Relaxed structures: Mo3Al

In Mo3Al, one Mo atom in 24 was replaced by Li or Ru. All runs used one cell of 32 atoms, in which the atoms and the lattice relaxed.

Li substituting for Mo in Mo3Al (Pm-3n), 1 in 24, relaxed in r2SCAN:
{"group": "I-4m2", "cell": {"a": 9.88, "c": 9.9}, "sites": [["Al", "8i", 0, 0.2502, 0.3725], ["Al", "8i", 0, 0.2542, 0.8723], ["Li", "2d", 0, 0.5, 0.75], ["Mo", "2a", 0, 0, 0], ["Mo", "2b", 0, 0, 0.5], ["Mo", "2c", 0, 0.5, 0.25], ["Mo", "4e", 0, 0, 0.2492], ["Mo", "4f", 0, 0.5, 0.0025], ["Mo", "16j", 0.1248, 0.2483, 0.6218], ["Mo", "16j", 0.1248, 0.2489, 0.124]]}

Li substituting for Mo in Mo3Al (Pm-3n), 1 in 24, relaxed in PBEsol:
{"group": "I-4m2", "cell": {"a": 9.83, "c": 9.844}, "sites": [["Al", "8i", 0, 0.2502, 0.3727], ["Al", "8i", 0, 0.2546, 0.8722], ["Li", "2d", 0, 0.5, 0.75], ["Mo", "2a", 0, 0, 0], ["Mo", "2b", 0, 0, 0.5], ["Mo", "2c", 0, 0.5, 0.25], ["Mo", "4e", 0, 0, 0.2491], ["Mo", "4f", 0, 0.5, 0.0026], ["Mo", "16j", 0.1249, 0.2482, 0.622], ["Mo", "16j", 0.1249, 0.2489, 0.124]]}

Li substituting for Mo in Mo3Al (Pm-3n), 1 in 24, relaxed in r2SCAN+rVV10:
{"group": "I-4m2", "cell": {"a": 9.86, "c": 9.878}, "sites": [["Al", "8i", 0, 0.2502, 0.3725], ["Al", "8i", 0, 0.2543, 0.8722], ["Li", "2d", 0, 0.5, 0.75], ["Mo", "2a", 0, 0, 0], ["Mo", "2b", 0, 0, 0.5], ["Mo", "2c", 0, 0.5, 0.25], ["Mo", "4e", 0, 0, 0.2492], ["Mo", "4f", 0, 0.5, 0.0023], ["Mo", "16j", 0.1248, 0.2483, 0.6219], ["Mo", "16j", 0.1248, 0.2489, 0.124]]}

Li substituting for Mo in Mo3Al (Pm-3n), 1 in 24, relaxed in HSE06:
{"group": "I-4m2", "cell": {"a": 9.829, "c": 9.845}, "sites": [["Al", "8i", 0, 0.2503, 0.372], ["Al", "8i", 0, 0.2549, 0.8713], ["Li", "2d", 0, 0.5, 0.75], ["Mo", "2a", 0, 0, 0], ["Mo", "2b", 0, 0, 0.5], ["Mo", "2c", 0, 0.5, 0.25], ["Mo", "4e", 0, 0, 0.2491], ["Mo", "4f", 0, 0.5, 0.0023], ["Mo", "16j", 0.1247, 0.2489, 0.1238], ["Mo", "16j", 0.1249, 0.248, 0.6212]]}

Li substituting for Mo in Mo3Al (Pm-3n), 1 in 24, relaxed in HISS:
{"group": "I-4m2", "cell": {"a": 9.802, "c": 9.816}, "sites": [["Al", "8i", 0, 0.2504, 0.3719], ["Al", "8i", 0, 0.2547, 0.871], ["Li", "2d", 0, 0.5, 0.75], ["Mo", "2a", 0, 0, 0], ["Mo", "2b", 0, 0, 0.5], ["Mo", "2c", 0, 0.5, 0.25], ["Mo", "4e", 0, 0, 0.2493], ["Mo", "4f", 0, 0.5, 0.0021], ["Mo", "16j", 0.1245, 0.2489, 0.1237], ["Mo", "16j", 0.125, 0.2478, 0.621]]}

Ru substituting for Mo in Mo3Al (Pm-3n), 1 in 24, relaxed in r2SCAN:
{"group": "I-4m2", "cell": {"a": 9.875, "c": 9.888}, "sites": [["Al", "8i", 0, 0.2497, 0.3745], ["Al", "8i", 0, 0.2517, 0.8736], ["Mo", "2a", 0, 0, 0], ["Mo", "2b", 0, 0, 0.5], ["Mo", "2c", 0, 0.5, 0.25], ["Mo", "4e", 0, 0, 0.2492], ["Mo", "4f", 0, 0.5, 0.0013], ["Mo", "16j", 0.1247, 0.2498, 0.1244], ["Mo", "16j", 0.1249, 0.2494, 0.6243], ["Ru", "2d", 0, 0.5, 0.75]]}

Ru substituting for Mo in Mo3Al (Pm-3n), 1 in 24, relaxed in PBEsol:
{"group": "I-4m2", "cell": {"a": 9.824, "c": 9.837}, "sites": [["Al", "8i", 0, 0.2497, 0.3745], ["Al", "8i", 0, 0.2516, 0.8737], ["Mo", "2a", 0, 0, 0], ["Mo", "2b", 0, 0, 0.5], ["Mo", "2c", 0, 0.5, 0.25], ["Mo", "4e", 0, 0, 0.2492], ["Mo", "4f", 0, 0.5, 0.0014], ["Mo", "16j", 0.1248, 0.2498, 0.1245], ["Mo", "16j", 0.1249, 0.2495, 0.6243], ["Ru", "2d", 0, 0.5, 0.75]]}

Ru substituting for Mo in Mo3Al (Pm-3n), 1 in 24, relaxed in r2SCAN+rVV10:
{"group": "I-4m2", "cell": {"a": 9.854, "c": 9.867}, "sites": [["Al", "8i", 0, 0.2497, 0.3745], ["Al", "8i", 0, 0.2517, 0.8736], ["Mo", "2a", 0, 0, 0], ["Mo", "2b", 0, 0, 0.5], ["Mo", "2c", 0, 0.5, 0.25], ["Mo", "4e", 0, 0, 0.2492], ["Mo", "4f", 0, 0.5, 0.0013], ["Mo", "16j", 0.1247, 0.2498, 0.1244], ["Mo", "16j", 0.1249, 0.2495, 0.6243], ["Ru", "2d", 0, 0.5, 0.75]]}

Ru substituting for Mo in Mo3Al (Pm-3n), 1 in 24, relaxed in HSE06:
{"group": "I-4m2", "cell": {"a": 9.823, "c": 9.834}, "sites": [["Al", "8i", 0, 0.2498, 0.3744], ["Al", "8i", 0, 0.2518, 0.8734], ["Mo", "2a", 0, 0, 0], ["Mo", "2b", 0, 0, 0.5], ["Mo", "2c", 0, 0.5, 0.25], ["Mo", "4e", 0, 0, 0.2491], ["Mo", "4f", 0, 0.5, 0.0012], ["Mo", "16j", 0.1247, 0.2498, 0.1243], ["Mo", "16j", 0.125, 0.2492, 0.6242], ["Ru", "2d", 0, 0.5, 0.75]]}

Ru substituting for Mo in Mo3Al (Pm-3n), 1 in 24, relaxed in HISS:
{"group": "I-4m2", "cell": {"a": 9.795, "c": 9.804}, "sites": [["Al", "8i", 0, 0.2499, 0.3744], ["Al", "8i", 0, 0.2519, 0.8733], ["Mo", "2a", 0, 0, 0], ["Mo", "2b", 0, 0, 0.5], ["Mo", "2c", 0, 0.5, 0.25], ["Mo", "4e", 0, 0, 0.2491], ["Mo", "4f", 0, 0.5, 0.001], ["Mo", "16j", 0.1247, 0.2498, 0.1243], ["Mo", "16j", 0.125, 0.2491, 0.6241], ["Ru", "2d", 0, 0.5, 0.75]]}
